Relaxed structures: SnSi2Ge3

Films of SnSi2Ge3 with (11-20) faces were cut to different thicknesses. Hydrogen caps every broken bond. Indices refer to the conventional cell of the ordered crystal (P3m1). On the cubic axes of the simpler crystal in which Si and Sn aren't told apart, (11-20) is of the type {110}. The in-plane lattice was held at the bulk's, and all atoms relaxed.

The (11-20) surface of SnSi2Ge3 (P3m1), 6.1 Å film, hydrogen-capped, relaxed in PBE (GPAW):
30
Lattice="10.0911 0 0 0 7.1097 0 0 0 19.8722" pbc="T T F"
H 0.417 2.582 6.37
H 0.616 6.808 6.526
H 3.707 1.844 6.714
H 6.81 4.171 6.719
H 7.129 0.567 6.763
H 4.052 5.331 6.765
Sn 10.068 3.537 7.751
Ge 1.031 5.943 7.765
Ge 4.216 1.161 8.03
Si 6.635 1.215 8.03
Ge 7.421 3.515 8.007
Si 3.435 5.965 7.984
Ge 0.964 2.43 9.936
Si 3.385 2.405 9.936
Ge 4.193 4.73 9.936
Si 6.638 4.76 9.936
Sn 0.043 7.076 9.936
Ge 7.459 7.075 9.936
Ge 4.216 1.161 11.842
Si 6.635 1.215 11.842
Ge 7.421 3.515 11.865
Si 3.435 5.965 11.888
Sn 10.068 3.537 12.121
Ge 1.031 5.943 12.108
H 7.129 0.567 13.109
H 4.052 5.331 13.107
H 3.707 1.844 13.159
H 6.81 4.171 13.153
H 0.616 6.808 13.346
H 0.417 2.582 13.502
